Relaxed structures: GeSi5N8

Biaxial strain was applied to GeSi5N8 in the (001) plane. Positive strain is tensile. Indices refer to the conventional cell of the ordered crystal (Pm). On the hexagonal axes of the simpler crystal in which Si and Ge aren't told apart, (001) is of the type {10-10}. The atoms and the rest of the lattice relaxed, so that the only stress is the imposed one.

GeSi5N8 (Pm), -1% biaxial strain in the (001) plane, relaxed in PBEsol (VASP):
{"group": "Pm", "cell": {"a": 7.601, "b": 2.909, "c": 7.727, "beta": 119.37}, "sites": [["Ge", "1b", 0.7684, 0.5, 0.1714], ["N", "1a", 0.326, 0, 0.299], ["N", "1a", 0.3347, 0, 0.6699], ["N", "1a", 0.7005, 0, 0.0157], ["N", "1a", 0.9709, 0, 0.67], ["N", "1b", 0.0398, 0.5, 0.3451], ["N", "1b", 0.3001, 0.5, 0.9723], ["N", "1b", 0.662, 0.5, 0.3373], ["N", "1b", 0.6661, 0.5, 0.6926], ["Si", "1a", 0.1794, 0, 0.4149], ["Si", "1a", 0.2324, 0, 0.8277], ["Si", "1a", 0.5922, 0, 0.7612], ["Si", "1b", 0.4018, 0.5, 0.2313], ["Si", "1b", 0.8259, 0.5, 0.5915]]}

GeSi5N8 (Pm), -2% biaxial strain in the (001) plane, relaxed in PBEsol (VASP):
{"group": "Pm", "cell": {"a": 7.525, "b": 2.88, "c": 7.753, "beta": 118.96}, "sites": [["Ge", "1b", 0.769, 0.5, 0.1705], ["N", "1a", 0.3236, 0, 0.2993], ["N", "1a", 0.3358, 0, 0.6719], ["N", "1a", 0.7036, 0, 0.0144], ["N", "1a", 0.9713, 0, 0.6677], ["N", "1b", 0.0389, 0.5, 0.3497], ["N", "1b", 0.2991, 0.5, 0.9735], ["N", "1b", 0.661, 0.5, 0.3354], ["N", "1b", 0.6664, 0.5, 0.6904], ["Si", "1a", 0.18, 0, 0.4193], ["Si", "1a", 0.2321, 0, 0.8285], ["Si", "1a", 0.5943, 0, 0.7617], ["Si", "1b", 0.3996, 0.5, 0.2304], ["Si", "1b", 0.8254, 0.5, 0.5873]]}

GeSi5N8 (Pm), -3% biaxial strain in the (001) plane, other dimensions held, relaxed in PBEsol (VASP):
{"group": "Pm", "cell": {"a": 7.448, "b": 2.851, "c": 7.645, "beta": 119.04}, "sites": [["Ge", "1b", 0.7669, 0.5, 0.168], ["N", "1a", 0.3218, 0, 0.3003], ["N", "1a", 0.336, 0, 0.6727], ["N", "1a", 0.7058, 0, 0.012], ["N", "1a", 0.9734, 0, 0.67], ["N", "1b", 0.0361, 0.5, 0.3513], ["N", "1b", 0.3016, 0.5, 0.9759], ["N", "1b", 0.6607, 0.5, 0.3348], ["N", "1b", 0.6646, 0.5, 0.6859], ["Si", "1a", 0.1775, 0, 0.4199], ["Si", "1a", 0.2343, 0, 0.831], ["Si", "1a", 0.5937, 0, 0.7581], ["Si", "1b", 0.3997, 0.5, 0.2331], ["Si", "1b", 0.8278, 0.5, 0.5871]]}
